Relaxed structures: SrLi2Pd

In SrLi2Pd, every Pd atom was replaced by Ni, Cu, Ag or Pt. Each began in the structure of SrLi2Pd, and the atoms and the lattice relaxed within its symmetry.

SrLi2Pd (Cmcm), relaxed in LDA (VASP):
{"group": "Cmcm", "cell": {"a": 4.157, "b": 10.672, "c": 7.842}, "sites": [["Li", "8f", 0, 0.3253, 0.5627], ["Pd", "4c", 0, 0.2294, 0.25], ["Sr", "4c", 0, 0.0568, 0.75]]}

SrLi2Pd (Cmcm), relaxed in SOGGA (VASP):
{"group": "Cmcm", "cell": {"a": 4.213, "b": 10.83, "c": 7.935}, "sites": [["Li", "8f", 0, 0.3266, 0.5623], ["Pd", "4c", 0, 0.2288, 0.25], ["Sr", "4c", 0, 0.0573, 0.75]]}

SrLi2Ni (Cmcm), relaxed in PBEsol (our DFT code):
{"group": "Cmcm", "cell": {"a": 4.106, "b": 10.618, "c": 7.894}, "sites": [["Li", "8f", 0, 0.324, 0.5635], ["Ni", "4c", 0, 0.233, 0.25], ["Sr", "4c", 0, 0.0535, 0.75]]}

SrLi2Ni (Cmcm), relaxed in SOGGA (VASP):
{"group": "Cmcm", "cell": {"a": 4.106, "b": 10.632, "c": 7.865}, "sites": [["Li", "8f", 0, 0.325, 0.5633], ["Ni", "4c", 0, 0.2321, 0.25], ["Sr", "4c", 0, 0.0539, 0.75]]}

SrLi2Ni (Cmcm), relaxed in HSE06 (our DFT code):
{"group": "Cmcm", "cell": {"a": 4.153, "b": 10.813, "c": 8.059}, "sites": [["Li", "8f", 0, 0.3196, 0.5648], ["Ni", "4c", 0, 0.2355, 0.25], ["Sr", "4c", 0, 0.0503, 0.75]]}

SrLi2Cu (Cmcm), relaxed in PBEsol (our DFT code):
{"group": "Cmcm", "cell": {"a": 4.223, "b": 10.968, "c": 8.082}, "sites": [["Cu", "4c", 0, 0.2343, 0.25], ["Li", "8f", 0, 0.3266, 0.5618], ["Sr", "4c", 0, 0.0504, 0.75]]}

SrLi2Cu (Cmcm), relaxed in SOGGA (VASP):
{"group": "Cmcm", "cell": {"a": 4.223, "b": 10.978, "c": 8.062}, "sites": [["Cu", "4c", 0, 0.2333, 0.25], ["Li", "8f", 0, 0.3278, 0.5613], ["Sr", "4c", 0, 0.0512, 0.75]]}

SrLi2Cu (Cmcm), relaxed in HSE06 (our DFT code):
{"group": "Cmcm", "cell": {"a": 4.414, "b": 11.298, "c": 8.053}, "sites": [["Cu", "4c", 0, 0.2285, 0.25], ["Li", "8f", 0, 0.3288, 0.5618], ["Sr", "4c", 0, 0.0541, 0.75]]}

SrLi2Ag (Cmcm), relaxed in PBEsol (our DFT code):
{"group": "Cmcm", "cell": {"a": 4.366, "b": 11.282, "c": 8.218}, "sites": [["Ag", "4c", 0, 0.2307, 0.25], ["Li", "8f", 0, 0.3306, 0.5602], ["Sr", "4c", 0, 0.0536, 0.75]]}

SrLi2Ag (Cmcm), relaxed in SOGGA (VASP):
{"group": "Cmcm", "cell": {"a": 4.365, "b": 11.28, "c": 8.183}, "sites": [["Ag", "4c", 0, 0.2296, 0.25], ["Li", "8f", 0, 0.332, 0.5599], ["Sr", "4c", 0, 0.0546, 0.75]]}

SrLi2Ag (Cmcm), relaxed in HSE06 (our DFT code):
{"group": "Cmcm", "cell": {"a": 4.579, "b": 11.588, "c": 8.09}, "sites": [["Ag", "4c", 0, 0.2227, 0.25], ["Li", "8f", 0, 0.3344, 0.5609], ["Sr", "4c", 0, 0.06, 0.75]]}

SrLi2Pt (Cmcm), relaxed in LDA (VASP):
{"group": "Cmcm", "cell": {"a": 4.149, "b": 10.532, "c": 7.753}, "sites": [["Li", "8f", 0, 0.3241, 0.5627], ["Pt", "4c", 0, 0.229, 0.25], ["Sr", "4c", 0, 0.0586, 0.75]]}

SrLi2Pt (Cmcm), relaxed in SOGGA (VASP):
{"group": "Cmcm", "cell": {"a": 4.189, "b": 10.649, "c": 7.824}, "sites": [["Li", "8f", 0, 0.3253, 0.5624], ["Pt", "4c", 0, 0.2286, 0.25], ["Sr", "4c", 0, 0.059, 0.75]]}

SrLi2Ni (Cmcm), held on the lattice of SrLi2Pd, relaxed in r2SCAN (our DFT code):
{"group": "Cmcm", "cell": {"a": 4.257, "b": 10.968, "c": 8.082}, "sites": [["Li", "8f", 0, 0.32, 0.5649], ["Ni", "4c", 0, 0.234, 0.25], ["Sr", "4c", 0, 0.0519, 0.75]]}

SrLi2Ni (Cmcm), held on the lattice of SrLi2Pd, relaxed in PBEsol (our DFT code):
{"group": "Cmcm", "cell": {"a": 4.217, "b": 10.824, "c": 7.976}, "sites": [["Li", "8f", 0, 0.3223, 0.5643], ["Ni", "4c", 0, 0.2339, 0.25], ["Sr", "4c", 0, 0.0535, 0.75]]}

SrLi2Ni (Cmcm), held on the lattice of SrLi2Pd, relaxed in SOGGA (VASP):
{"group": "Cmcm", "cell": {"a": 4.214, "b": 10.83, "c": 7.934}, "sites": [["Li", "8f", 0, 0.3236, 0.5639], ["Ni", "4c", 0, 0.2325, 0.25], ["Sr", "4c", 0, 0.0544, 0.75]]}

SrLi2Ni (Cmcm), held on the lattice of SrLi2Pd, relaxed in HSE06 (our DFT code):
{"group": "Cmcm", "cell": {"a": 4.26, "b": 11.027, "c": 8.181}, "sites": [["Li", "8f", 0, 0.3178, 0.5654], ["Ni", "4c", 0, 0.237, 0.25], ["Sr", "4c", 0, 0.0498, 0.75]]}
